Hg4ZnTe5 (R-3m)

This crystal was modelled from Cd4ZnSe5 (R-3m; itself made from CdSe by substitution) by replacing Cd by Mg, then replacing Se by Te, then replacing Mg by Hg.

Method
Structure relaxed by r2SCAN in the program VASP. Relaxed separately: PBEsol (VASP) and the machine-learned potential PET-OMat-S.

Computing times, on virtual CPUs of a shared Intel Xeon server
Method | k-points | One run
r2SCAN (VASP) | 8×8×8 | 4.9 min on 16 CPUs
PBEsol (VASP) | 8×8×8 | 4.9 min on 2 CPUs
OFR2 (VASP) | 8×8×8 | 2.2 min on 8 CPUs
r2SCAN+rVV10 (VASP) | 8×8×8 | 17 min on 8 CPUs
HSE06 (VASP) | 4×4×4 | 32 min on 16 CPUs
PET-OMat-S | n/a | under 1 s on 1 CPU
One run is the wall time to compute the 10-atom cell from scratch, at fixed geometry with those k-points, plus any analysis of its bands, orbitals and charges, which differs between methods.

A machine-learned potential finds that this structure, once disturbed, distorts and gains at least 113 meV per atom. The density of states is a broadened average over interpolated bands, and can be 20% or more from the value at the Fermi level itself.

Properties
Method | Formation energy (eV/atom) | Volume per atom (Å³) | Density of states at E_F (states/eV per atom)
r2SCAN | −0.075 | 27.41 | 0.51
PBEsol | −0.076 | 26.27 | 0.54
PET-OMat-S | −0.031 | 28.19 | n/a

It has no band gap in r2SCAN, and the states at the Fermi level are mainly Te p.

Stability
At 0 K, PET-OMat-S finds it unstable, with imaginary vibration at the zone centre (down to 59i cm⁻¹).

Structure
data_Hg4ZnTe5
_symmetry_space_group_name_H-M 'R-3m'
_symmetry_Int_Tables_number 166
_cell_length_a 4.245
_cell_length_b 4.245
_cell_length_c 52.691
_cell_angle_alpha 90
_cell_angle_beta 90
_cell_angle_gamma 120
loop_
_atom_site_label
_atom_site_fract_x
_atom_site_fract_y
_atom_site_fract_z
Zn1 0 0 0
Te1 0 0 0.3041
Te2 0 0 0.0987
Te3 0 0 0.5
Hg1 0 0 0.398
Hg2 0 0 0.2008